Relaxed structures: Hf2InC

Biaxial strain was applied to Hf2InC in the (0001) plane. Positive strain is tensile. Indices refer to the conventional cell of the ordered crystal (P63/mmc). The atoms and the rest of the lattice relaxed, so that the only stress is the imposed one.

Hf2InC (P63/mmc), +1.5% biaxial strain in the (0001) plane, relaxed in PBE (VASP):
{"group": "P6_3/mmc", "cell": {"a": 3.374, "c": 14.769}, "sites": [["C", "2a", 0, 0, 0], ["Hf", "4f", "1/3", "2/3", 0.0815], ["In", "2d", "1/3", "2/3", 0.75]]}

Hf2InC (P63/mmc), +3% biaxial strain in the (0001) plane, relaxed in PBE (VASP):
{"group": "P6_3/mmc", "cell": {"a": 3.424, "c": 14.66}, "sites": [["C", "2a", 0, 0, 0], ["Hf", "4f", "1/3", "2/3", 0.0813], ["In", "2d", "1/3", "2/3", 0.75]]}

Hf2InC (P63/mmc), +4.5% biaxial strain in the (0001) plane, relaxed in PBE (VASP):
{"group": "P6_3/mmc", "cell": {"a": 3.474, "c": 14.553}, "sites": [["C", "2a", 0, 0, 0], ["Hf", "4f", "1/3", "2/3", 0.0811], ["In", "2d", "1/3", "2/3", 0.75]]}

Hf2InC (P63/mmc), +4.5% biaxial strain in the (0001) plane, other dimensions held, relaxed in PBE (VASP):
{"group": "P6_3/mmc", "cell": {"a": 3.474, "c": 14.881}, "sites": [["C", "2a", 0, 0, 0], ["Hf", "4f", "1/3", "2/3", 0.0799], ["In", "2d", "1/3", "2/3", 0.75]]}
